Trigonal Sr2AsCl from first principles

The starting structure is a calculated one, made by putting other elements into a structure from the Materials Project or the Crystallography Open Database and relaxing it with the learned potential PET-OMat.

Our DFT code relaxed the cell in r2SCAN, with our DFT code's soft PAW datasets, plane waves to 500 eV, Gaussian smearing of 0.02 eV. That geometry also served for the hybrid HSE06 (VASP). A copy was also relaxed with PBEsol (our DFT code) and the machine-learned potential SevenNet-l3i5.

Computing times, on virtual CPUs of a shared AMD EPYC server
Method | k-points | One run
r2SCAN (our DFT code) | 7×7×7 | 27 s on 1 CPU
PBEsol (our DFT code) | 7×7×7 | 20 s on 1 CPU
r2SCAN+rVV10 (our DFT code) | 7×7×7 | 19 s on 1 CPU
HSE06 (VASP) | 4×4×4 | not given
r2SCANh (VASP) | 4×4×4 | not given
SevenNet-l3i5 | n/a | under 1 s on 1 CPU
One run is the wall time to compute the 4-atom cell from scratch, at fixed geometry with those k-points, plus any analysis of its bands, orbitals and charges, which differs between methods.

Property | Method and value
Band gap (eV) | r2SCAN gives 1.69, HSE06 gives 2.05, PBEsol gives 1.22
Formation energy (eV/atom) | r2SCAN gives −1.969, PBEsol gives −1.711, SevenNet-l3i5 gives −1.709
Volume per atom (Å³) | r2SCAN gives 31.29, PBEsol gives 30.10, SevenNet-l3i5 gives 31.86
Mean static permittivity | r2SCAN gives 12.9
Bulk modulus (GPa) | PBEsol gives 31, SevenNet-l3i5 gives 31
Harmonic-mean electron mass (m_e) | r2SCAN gives 0.458, PBEsol gives 0.427
Harmonic-mean hole mass (m_e) | r2SCAN gives 0.71, PBEsol gives 0.56

In r2SCAN the gap is indirect; the valence edge is mainly As p; the conduction edge is mainly Sr d. VdW-DF2 in the program VASP disagrees on the harmonic-mean electron mass, giving 0.234 m_e. All-electron WC in the program FLEUR disagrees on the harmonic-mean electron mass, giving 0.249 m_e.

At 0 K, r2SCAN finds no imaginary vibration at the zone centre.

Trigonal, R-3m (No. 166, hexagonal axes), with a = 4.513 Å, c = 21.288 Å
Cl 3b (0, 0, 1/2)
As 3a (0, 0, 0)
Sr 6c (0, 0, 0.2588)

Sr has 3 As at 3.05 and 3 Cl at 3.26 Å.